In2Al5P6As (R3m)

The starting structure is that of AlP (F-43m), with 1/7 of the P replaced by As and 2/7 of the Al replaced by In in one ordered arrangement.

Structure relaxed by HSE06 in the program VASP. Relaxed separately: r2SCAN (VASP) and the machine-learned potential PET-OMAD-S.

Computing times, on virtual CPUs of a shared Intel Xeon server
Method | k-points | One run
HSE06 (VASP) | 3×3×3 | 4.8 min on 8 CPUs
r2SCAN (VASP) | 7×7×7 | 5.6 min on 4 CPUs
rMS-RPBEl (VASP) | 7×7×7 | 25 min on 1 CPU
r2SCAN+rVV10 (VASP) | 7×7×7 | 38 min on 2 CPUs
PET-OMAD-S | n/a | under 1 s on 1 CPU
One run is the wall time to compute the 14-atom cell from scratch, at fixed geometry with those k-points, plus any analysis of its bands, orbitals and charges, which differs between methods. Semilocal runs correct the energies, forces and stresses of HSE06 (VASP) for a coarse k-mesh, and a single run's time leaves them out.

The formation energy's elemental references include orthorhombic P. The HSE06 k-mesh is coarse, which can put its gap about 0.1 eV off.

The crystal is trigonal (R3m). Its primitive cell in POSCAR format:
In2Al5P6As
1.0
0.3458 -3.4238 -1.9868
0 0 -3.9735
22.5033 3.4256 1.9868
Al P As In
5 6 1 2
Direct
0.0004 0.0004 0.0013
0.5702 0.5702 0.7105
0.8579 0.8579 0.5736
0.1455 0.1455 0.4365
0.7128 0.7128 0.1383
0.3229 0.3229 0.9688
0.6047 0.6047 0.814
0.8926 0.8926 0.6779
0.1803 0.1803 0.5408
0.7473 0.7473 0.2418
0.0352 0.0352 0.1056
0.4666 0.4666 0.3998
0.2855 0.2855 0.8566
0.4281 0.4281 0.2843

Band gap (eV): HSE06 gives 1.97, r2SCAN gives 1.56
Formation energy (eV/atom): HSE06 gives −0.582, r2SCAN gives −0.603, PET-OMAD-S gives −0.430
Volume per atom (Å³): HSE06 gives 22.20, r2SCAN gives 22.23, PET-OMAD-S gives 22.14
Bulk modulus (GPa): PET-OMAD-S gives 75
Harmonic-mean electron mass (m_e): r2SCAN gives 0.345
Harmonic-mean hole mass (m_e): r2SCAN gives 0.43

In HSE06 the gap is indirect; the valence edge is mainly P p.

At 0 K, PET-OMAD-S finds no imaginary vibration in a supercell of 56 atoms.